Relaxed structures: Pt3Ni5Si8

One point defect at a time was put into Pt3Ni5Si8: Si vacancy (site 1 of 8); Ni vacancy (site 4 of 5); Si interstitial. The perfect cell has 32 atoms. Its lattice was held, and the atoms relaxed.

A neutral Si vacancy (site 1 of 8) in Pt3Ni5Si8 (Pm), 32-atom cell, relaxed in PBE:
31
Lattice="-5.335 3.4676 0.0032 5.335 3.4676 -0.0032 0.0069 -3.4676 -11.6406" pbc="T T T"
Si -1.772 0.032 -11.208
Si 3.563 -0.032 -11.211
Pt -0.044 -1.734 -10.598
Pt 0.001 1.734 -10.561
Ni -2.734 1.734 -9.943
Ni 2.653 1.734 -9.911
Si 0.892 0.025 -9.157
Si 0.892 3.443 -9.157
Si -0.922 -1.734 -8.269
Pt -2.617 -0.05 -7.612
Pt 2.718 0.05 -7.615
Ni 0.095 -0.139 -6.886
Ni 0.095 3.607 -6.886
Si -3.641 1.734 -6.298
Si 1.558 1.734 -6.328
Si -1.58 -0.01 -5.362
Si -1.58 3.478 -5.362
Ni -0.022 1.734 -4.717
Ni 0.002 5.201 -4.645
Pt -2.669 1.734 -4.002
Pt 2.653 1.734 -4.007
Si 0.9 0.009 -3.314
Si 0.9 3.458 -3.314
Si -0.936 1.734 -2.35
Si -0.922 5.201 -2.355
Ni -2.652 3.47 -1.777
Ni 2.683 3.466 -1.78
Ni 0.01 0.011 -1.146
Ni 0.01 3.457 -1.146
Si 1.752 1.734 -0.536
Si 1.732 5.201 -0.544

A neutral Ni vacancy (site 4 of 5) in Pt3Ni5Si8 (Pm), 32-atom cell, relaxed in PBE:
31
Lattice="-5.335 3.4676 0.0032 5.335 3.4676 -0.0032 0.0069 -3.4676 -11.6406" pbc="T T T"
Si -1.717 0 -11.334
Si 3.536 0 -11.262
Pt -0.025 -1.732 -10.617
Pt -0.025 1.732 -10.617
Ni -2.674 1.724 -9.895
Ni 2.661 1.744 -9.899
Si 0.998 0 -9.263
Si 1.006 3.468 -9.229
Si -0.908 -1.739 -8.264
Si -0.908 1.739 -8.264
Pt -2.604 0 -7.591
Pt 2.7 0 -7.599
Ni 0.048 0 -6.968
Ni 0.043 3.468 -6.927
Si -3.731 1.72 -6.255
Si 1.604 1.748 -6.258
Si -1.511 0 -5.267
Si -1.629 3.468 -5.304
Ni -0.026 1.807 -4.677
Ni -0.026 5.128 -4.677
Pt -2.686 1.715 -3.98
Pt 2.649 1.753 -3.983
Si 0.857 0 -3.376
Si 0.825 3.468 -3.062
Si -0.919 1.846 -2.291
Si -0.919 5.089 -2.291
Ni -2.676 3.468 -1.804
Ni 2.715 3.468 -1.782
Ni -0.006 0 -1.176
Si 1.724 1.733 -0.605
Si 1.724 5.202 -0.605

A neutral Si interstitial in Pt3Ni5Si8 (Pm), 32-atom cell, relaxed in PBE:
33
Lattice="-5.335 3.4676 0.0032 5.335 3.4676 -0.0032 0.0069 -3.4676 -11.6406" pbc="T T T"
Si -1.814 0.017 -11.336
Si 3.444 0.017 -11.312
Pt -0.075 -1.78 -10.714
Pt -0.075 1.814 -10.714
Ni -2.725 1.682 -9.967
Ni 2.61 1.82 -9.97
Si 1.122 0.017 -9.642
Si 0.961 3.485 -9.284
Si 4.369 1.577 -8.436
Si -0.966 1.925 -8.433
Pt -2.57 0.017 -7.67
Pt 2.578 0.017 -7.649
Si -0.038 0.017 -7.49
Ni -0.049 3.485 -7.004
Si -3.794 1.503 -6.288
Si 1.541 1.999 -6.291
Ni 0.981 0.017 -5.504
Si -1.715 3.485 -5.388
Si -1.434 0.017 -5.31
Ni -0.125 2.008 -4.618
Ni -0.125 4.961 -4.618
Pt -2.738 1.717 -4.034
Pt 2.597 1.785 -4.038
Si 0.82 0.017 -3.256
Si 0.859 3.485 -3.211
Si -0.976 1.795 -2.373
Si -0.976 5.174 -2.373
Ni -2.672 3.485 -1.864
Ni 2.659 3.485 -1.826
Ni -0.081 0.017 -1.206
Ni -0.01 3.485 -1.102
Si 1.713 1.726 -0.659
Si 1.713 5.243 -0.659
